Computed properties of LuScV2O8 (I-4m2)

This crystal was built from ScVO4 (I41/amd) by replacing 50% of the Sc by Lu in an ordered pattern.

Method
The geometry is from HSE06 (our DFT code, 420 eV cutoff) under symmetry constraints. Values from r2SCAN (our DFT code) and the machine-learned potential PET-OMAD-S+D3(BJ) follow a separate relaxation.

Computing times, on virtual CPUs of a shared AMD EPYC server
Method | k-points | One run
HSE06 (our DFT code) | 6×6×6 | 72 s on 4 CPUs
r2SCAN (our DFT code) | 6×6×6 | 59 s on 1 CPU
SCAN (GPAW) | 6×6×6 | not given
TASK (GPAW) | 6×6×6 | not given
HISS (our DFT code) | 3×3×3 | 62 s on 1 CPU
HSE06+BSE (VASP) | 5×5×5 | not given
PET-OMAD-S+D3(BJ) | n/a | under 1 s on 1 CPU
One run is the wall time to compute the 12-atom cell from scratch, at fixed geometry with those k-points, plus any analysis of its bands, orbitals and charges, which differs between methods. Semilocal runs correct the energies, forces and stresses of HISS (our DFT code) for a coarse k-mesh, and a single run's time leaves them out. The time of a method with +BSE in its name includes its semilocal bands and screening, but not the run whose gap it borrows.

Structure
data_LuScV2O8
_symmetry_space_group_name_H-M 'I-4m2'
_symmetry_Int_Tables_number 119
_cell_length_a 6.916
_cell_length_b 6.916
_cell_length_c 6.142
_cell_angle_alpha 90
_cell_angle_beta 90
_cell_angle_gamma 90
loop_
_atom_site_label
_atom_site_fract_x
_atom_site_fract_y
_atom_site_fract_z
O1 0 0.1847 0.3203
O2 0.3087 0 0.0772
Lu1 0 0.5 0.25
Sc1 0 0 0
V1 0 0 0.5
V2 0.5 0 0.25

Lu has 8 O at 2.22 to 2.41 Å; Sc has 8 O at 2.19 to 2.35 Å; V has 4 O at 1.69 to 1.70 Å.

Stability
At 0 K, HSE06 finds no imaginary vibration at the zone centre. Its HSE06 energy of mixing from ScVO4 and LuVO4 in the I41/amd structure is +9 meV/atom.

Properties
Property | Method and value
Band gap (eV) | HSE06 gives 4.40, r2SCAN gives 3.15
Formation energy (eV/atom) | HSE06 gives −3.057, r2SCAN gives −3.192
Volume per atom (Å³) | HSE06 gives 12.24, r2SCAN gives 12.24, PET-OMAD-S+D3(BJ) gives 11.99
Bulk modulus (GPa) | PET-OMAD-S+D3(BJ) gives 156
Harmonic-mean electron mass (m_e) | r2SCAN gives 1.134
Harmonic-mean hole mass (m_e) | r2SCAN gives 5.31

In HSE06 the gap is direct.